Crystal record: In2Ga2SeTe3 (Fmm2)

The starting structure is that of InGaTe2 (I4/mcm), with 1/4 of the Te replaced by Se in one ordered arrangement.

Method
The geometry is from PBE (VASP, 450 eV cutoff) under symmetry constraints. Values from the machine-learned potential SevenNet-l3i5 follow a separate relaxation.

Computing times, on virtual CPUs of a shared server
Method | k-points | One run
PBE (VASP) | 5×5×5 | 4.2 min on 1 CPU
r2SCAN (VASP) | 5×5×5 | 9.5 min on 2 CPUs
SevenNet-l3i5 | n/a | under 1 s on 1 CPU
One run is the wall time to compute the 8-atom cell from scratch, at fixed geometry with those k-points, plus any analysis of its bands, orbitals and charges, which differs between methods.

A machine-learned potential finds that this structure, once disturbed, distorts and gains at least 6 meV per atom.

Properties
Method | Formation energy (eV/atom) | Volume per atom (Å³)
PBE | −0.341 | 30.32
SevenNet-l3i5 | −0.353 | 30.66

It has no band gap in PBE.

Stability
At 0 K, SevenNet-l3i5 finds it unstable, with imaginary vibration at the zone centre (down to 25i cm⁻¹).

Structure
data_In2Ga2SeTe3
_symmetry_space_group_name_H-M 'Fmm2'
_symmetry_Int_Tables_number 42
_cell_length_a 6.713
_cell_length_b 11.962
_cell_length_c 12.08
_cell_angle_alpha 90
_cell_angle_beta 90
_cell_angle_gamma 90
loop_
_atom_site_label
_atom_site_fract_x
_atom_site_fract_y
_atom_site_fract_z
Ga1 0.2432 0 0.0029
Se1 0 0 0.1558
In1 0.25 0.25 0.253
Te1 0 0.3283 0.003
Te2 0 0 0.8263

Ga has 1 Se at 2.47 and 3 Te at 2.68 to 2.69 Å.